Relaxed structures: LuBiO4

Superlattices of LuBiO4 and YBiO4 were built with (001) interfaces. Each has n planes of Lu and then n of Y, and n was varied. Indices refer to the conventional cell of the ordered crystal (C2/c). Each stands free: its atoms and lattice relaxed, so the two kinds of layer share one in-plane lattice. The two pure crystals are given unstrained, in the same structure.

LuBiO4 (C2/c), relaxed in PBEsol:
{"group": "C2/c", "cell": {"a": 7.157, "b": 10.924, "c": 5.198, "beta": 131.82}, "sites": [["Bi", "4e", 0, 0.3928, 0.25], ["Lu", "4e", 0, 0.1336, 0.75], ["O", "8f", 0.1858, 0.2785, 0.1752], ["O", "8f", 0.247, 0.0265, 0.2578]]}

YLuBi2O8 (C2), 1 + 1 superlattice, relaxed in PBEsol:
{"group": "C2", "cell": {"a": 7.172, "b": 10.984, "c": 5.213, "beta": 131.41}, "sites": [["Bi", "2a", 0, 0.6056, 0], ["Bi", "2b", 0, 0.3947, 0.5], ["Lu", "2b", 0, 0.8653, 0.5], ["O", "4c", 0.1787, 0.7217, 0.9192], ["O", "4c", 0.1851, 0.2801, 0.4276], ["O", "4c", 0.2496, 0.9724, 0.0073], ["O", "4c", 0.25, 0.5258, 0.4883], ["Y", "2a", 0, 0.1343, 0]]}

YLuBi2O8 (C2), 1 + 1 superlattice, relaxed in r2SCAN:
{"group": "C2", "cell": {"a": 7.19, "b": 11.044, "c": 5.219, "beta": 131.4}, "sites": [["Bi", "2a", 0, 0.3954, 0], ["Bi", "2b", 0, 0.605, 0.5], ["Lu", "2a", 0, 0.865, 0], ["O", "4c", 0.1753, 0.7195, 0.4159], ["O", "4c", 0.182, 0.2824, 0.9246], ["O", "4c", 0.2488, 0.5269, 0.9846], ["O", "4c", 0.2495, 0.4712, 0.4893], ["Y", "2b", 0, 0.1345, 0.5]]}

YLuBi2O8 (P-1), 2 + 2 superlattice, relaxed in PBEsol:
{"group": "P-1", "cell": {"a": 6.559, "b": 6.56, "c": 7.819, "alpha": 91.13, "beta": 91.05, "gamma": 113.7}, "sites": [["Bi", "2i", 0.0191, 0.2316, 0.6233], ["Bi", "2i", 0.4806, 0.2705, 0.8731], ["Lu", "2i", 0.4918, 0.7602, 0.6246], ["O", "2i", 0.0964, 0.1488, 0.8681], ["O", "2i", 0.1072, 0.1567, 0.3804], ["O", "2i", 0.1285, 0.5675, 0.6603], ["O", "2i", 0.1842, 0.6279, 0.0908], ["O", "2i", 0.3169, 0.8771, 0.4171], ["O", "2i", 0.3793, 0.9353, 0.8341], ["O", "2i", 0.4001, 0.3431, 0.1206], ["O", "2i", 0.4102, 0.3559, 0.6279], ["Y", "2i", 0.0105, 0.7415, 0.8746]]}

YLuBi2O8 (P-1), 2 + 2 superlattice, relaxed in r2SCAN:
{"group": "P-1", "cell": {"a": 6.588, "b": 6.589, "c": 7.834, "alpha": 91.17, "beta": 91.1, "gamma": 113.86}, "sites": [["Bi", "2i", 0.0197, 0.2308, 0.6232], ["Bi", "2i", 0.4798, 0.2713, 0.873], ["Lu", "2i", 0.4915, 0.7604, 0.6245], ["O", "2i", 0.095, 0.1496, 0.8663], ["O", "2i", 0.1067, 0.1584, 0.3821], ["O", "2i", 0.129, 0.5635, 0.6618], ["O", "2i", 0.1882, 0.6276, 0.0893], ["O", "2i", 0.3129, 0.8776, 0.4188], ["O", "2i", 0.3791, 0.9392, 0.8324], ["O", "2i", 0.4007, 0.3413, 0.1189], ["O", "2i", 0.4124, 0.3555, 0.6295], ["Y", "2i", 0.0109, 0.7412, 0.8745]]}

YBiO4 (C2/c), relaxed in HSE06:
{"group": "C2/c", "cell": {"a": 7.269, "b": 11.131, "c": 5.227, "beta": 132.1}, "sites": [["Bi", "4e", 0, 0.3921, 0.25], ["O", "8f", 0.178, 0.2837, 0.1707], ["O", "8f", 0.2492, 0.471, 0.7221], ["Y", "4e", 0, 0.1334, 0.75]]}

YBiO4 (C2/c), relaxed in PBEsol:
{"group": "C2/c", "cell": {"a": 7.191, "b": 11.045, "c": 5.229, "beta": 131.04}, "sites": [["Bi", "4e", 0, 0.3961, 0.25], ["O", "8f", 0.1784, 0.28, 0.1718], ["O", "8f", 0.2476, 0.4732, 0.7384], ["Y", "4e", 0, 0.1351, 0.75]]}
